Relaxed structures: YFe2B2

Films of YFe2B2 with (100) faces were cut to different thicknesses. Each has the bulk's composition, and bare surfaces. The in-plane lattice was held at the bulk's, and all atoms relaxed.

The (100) surface of YFe2B2 (I4/mmm), 3.6 Å film, spin-polarized, relaxed in PBE (VASP):
10
Lattice="9.4307 0 0 0 3.6071 0 0 0 14.8046" pbc="T T F"
Y 4.715 1.804 6.032
Fe 1.972 0 6.789
Fe 7.458 0 6.789
B 0.859 1.804 7.195
B 8.572 1.804 7.195
B 3.856 0 7.609
B 5.574 0 7.609
Fe 2.743 1.804 8.015
Fe 6.688 1.804 8.015
Y 0 0 8.773

The (100) surface of YFe2B2 (I4/mmm), 5.4 Å film, spin-polarized, relaxed in PBE (VASP):
15
Lattice="9.4307 0 0 0 3.6071 0 0 0 16.6092" pbc="T T F"
Y 4.715 1.804 6.49
B 1.487 1.804 6.68
B 7.943 1.804 6.68
Fe 2.348 0 6.75
Fe 7.083 0 6.75
Y 0 0 8.305
B 3.813 0 8.305
B 5.618 0 8.305
Fe 2.57 1.804 8.305
Fe 6.86 1.804 8.305
Fe 2.348 0 9.859
Fe 7.083 0 9.859
B 1.487 1.804 9.929
B 7.943 1.804 9.929
Y 4.715 1.804 10.119

The (100) surface of YFe2B2 (I4/mmm), 7.2 Å film, spin-polarized, relaxed in PBE (VASP):
20
Lattice="9.4307 0 0 0 3.6071 0 0 0 18.4138" pbc="T T F"
B 1.875 1.804 6.64
Y 4.715 1.804 6.627
B 7.556 1.804 6.64
Fe 2.533 0 6.944
Fe 6.898 0 6.944
Y 0 0 7.919
Fe 2.501 1.804 8.529
Fe 6.929 1.804 8.529
B 3.831 0 8.57
B 5.6 0 8.57
B 0.885 1.804 9.843
B 8.546 1.804 9.843
Fe 2.214 0 9.885
Fe 7.217 0 9.885
Y 4.715 1.804 10.495
Fe 2.183 1.804 11.47
Fe 7.248 1.804 11.47
Y 0 0 11.787
B 2.84 0 11.774
B 6.59 0 11.774
